Relaxed structures: LiAgTaNbO6

In LiAgTaNbO6, every Ag atom was replaced by Na or K. Each began in the structure of LiAgTaNbO6, and the atoms and the lattice relaxed within its symmetry.

KLiTaNbO6 (C2), held on the lattice of LiAgTaNbO6, relaxed in PBE (VASP):
{"group": "C2", "cell": {"a": 5.159, "b": 9.798, "c": 5.373, "beta": 97.33}, "sites": [["K", "2b", 0, 0.5877, 0.5], ["Li", "2b", 0, 0.2929, 0.5], ["Nb", "2a", 0, 0.8556, 0], ["O", "4c", 0.1373, 0.0126, 0.2014], ["O", "4c", 0.2403, 0.3023, 0.2222], ["O", "4c", 0.2494, 0.7301, 0.2229], ["Ta", "2a", 0, 0.1739, 0]]}
